In4SbAlN6 (P3m1)

This crystal was built from In4GaAlN6 (P3m1; itself made from InN by substitution) by replacing Ga by Sb.

Our DFT code relaxed the cell in PBEsol, with our DFT code's soft PAW datasets, plane waves to 420 eV, Gaussian smearing of 0.1 eV. A copy was also relaxed with the machine-learned potential PET-MAD-S 1.6.

Computing times, on virtual CPUs of a shared Intel Xeon (Granite Rapids) server
Method | k-points | One run
PBEsol (our DFT code) | 12×12×2 | 2.2 min on 1 CPU
r2SCAN (VASP) | 12×12×2 | not given
PET-MAD-S 1.6 | n/a | under 1 s on 1 CPU
One run is the wall time to compute the 12-atom cell from scratch, at fixed geometry with those k-points, plus any analysis of its bands, orbitals and charges, which differs between methods.

A machine-learned potential finds that this structure, once disturbed, distorts and gains at least 42 meV per atom. The density of states is a broadened average over interpolated bands, and can be 20% or more from the value at the Fermi level itself.

Property | PBEsol | PET-MAD-S 1.6
Formation energy (eV/atom) | −0.008 | −0.104
Volume per atom (Å³) | 15.09 | 15.11
Density of states within 0.4 eV of E_F (states/eV per atom) | 0.15 | n/a

It has no band gap in PBEsol.

At 0 K, PET-MAD-S 1.6 finds it unstable, with imaginary vibration at the zone centre (down to 39i cm⁻¹).

The crystal is trigonal (P3m1). Its primitive cell in POSCAR format:
In4SbAlN6
1.0
3.4653 0 0
-1.7326 3.001 0
0 0 17.4171
N Al Sb In
6 1 1 4
Direct
0.6667 0.3333 0.3071
0.3333 0.6667 0.1407
0.6667 0.3333 0.6104
0.3333 0.6667 0.475
0.6667 0.3333 0.9444
0.3333 0.6667 0.7762
0.6667 0.3333 0.5024
0.3333 0.6667 0.0026
0.6667 0.3333 0.1827
0.3333 0.6667 0.3488
0.6667 0.3333 0.8183
0.3333 0.6667 0.6516